Relaxed structures: WSiC2

Films of WSiC2 with (11-20) faces were cut to different thicknesses. Each has the bulk's composition, and bare surfaces. Indices refer to the conventional cell of the ordered crystal (P63mc). The in-plane lattice was held at the bulk's, and all atoms relaxed.

The (11-20) surface of WSiC2 (P63mc), 4.6 Å film, relaxed in PBEsol (VASP):
24
Lattice="11.2231 0 0 0 5.3397 0 0 0 16.0829" pbc="T T F"
C 2.986 0.872 6.438
C 8.598 4.467 6.438
C 11.217 2.643 6.469
C 5.605 2.696 6.469
Si 4.774 1.104 6.75
Si 10.386 4.235 6.75
W 1.914 2.537 6.766
W 7.526 2.803 6.766
C 5.603 0.003 8.041
W 2.097 0.101 8.041
C 8.682 1.661 8.041
Si 10.611 1.768 8.041
Si 4.999 3.571 8.041
C 3.071 3.679 8.041
W 7.709 5.239 8.041
C 11.215 5.337 8.041
Si 4.774 1.104 9.333
W 1.914 2.537 9.317
W 7.526 2.803 9.317
Si 10.386 4.235 9.333
C 2.986 0.872 9.645
C 11.217 2.643 9.614
C 5.605 2.696 9.614
C 8.598 4.467 9.645

The (11-20) surface of WSiC2 (P63mc), 6.2 Å film, relaxed in PBEsol (VASP):
32
Lattice="11.2231 0 0 0 5.3397 0 0 0 17.6243" pbc="T T F"
C 2.992 0.797 6.431
C 8.604 4.542 6.431
C 5.625 2.645 6.465
C 0.014 2.695 6.465
Si 4.736 1.094 6.769
W 1.941 2.426 6.768
W 7.552 2.914 6.768
Si 10.348 4.246 6.769
C 8.655 1.708 7.924
Si 10.605 1.742 7.934
C 3.044 3.632 7.924
Si 4.993 3.598 7.934
C 5.532 0.039 8.04
C 11.144 5.301 8.04
W 2.022 0.099 8.1
W 7.634 5.241 8.1
W 7.634 2.571 9.524
W 2.022 2.768 9.524
C 11.144 2.631 9.585
C 5.532 2.709 9.585
Si 4.993 0.928 9.69
C 3.044 0.962 9.7
C 8.655 4.378 9.7
Si 10.605 4.411 9.69
W 7.552 0.244 10.857
Si 10.348 1.576 10.856
Si 4.736 3.764 10.856
W 1.941 5.096 10.857
C 0.014 0.025 11.159
C 8.604 1.873 11.193
C 2.992 3.467 11.193
C 5.625 5.315 11.159

The (11-20) surface of WSiC2 (P63mc), 7.7 Å film, relaxed in PBEsol (VASP):
40
Lattice="11.2231 0 0 0 5.3397 0 0 0 19.1658" pbc="T T F"
C 3.003 0.83 6.391
C 8.615 4.51 6.391
C 5.607 2.665 6.501
C 11.219 2.675 6.501
Si 4.756 1.088 6.745
Si 10.367 4.251 6.745
W 1.926 2.459 6.761
W 7.538 2.881 6.761
C 5.559 0.024 8.015
W 2.05 0.131 8.008
C 8.597 1.698 7.999
Si 10.558 1.742 7.982
C 2.985 3.641 7.999
Si 4.947 3.598 7.982
W 7.661 5.209 8.008
C 11.171 5.315 8.015
C 3.062 0.878 9.583
Si 4.994 0.923 9.583
C 11.109 2.616 9.583
W 1.995 2.659 9.583
C 5.498 2.723 9.583
W 7.607 2.681 9.583
Si 10.606 4.417 9.583
C 8.674 4.461 9.583
C 5.559 0.024 11.15
W 2.05 0.131 11.157
C 8.597 1.698 11.167
Si 10.558 1.742 11.184
C 2.985 3.641 11.167
Si 4.947 3.598 11.184
W 7.661 5.209 11.157
C 11.171 5.315 11.15
Si 4.756 1.088 12.421
W 1.926 2.459 12.404
W 7.538 2.881 12.404
Si 10.367 4.251 12.421
C 5.607 2.665 12.664
C 11.219 2.675 12.664
C 3.003 0.83 12.774
C 8.615 4.51 12.774
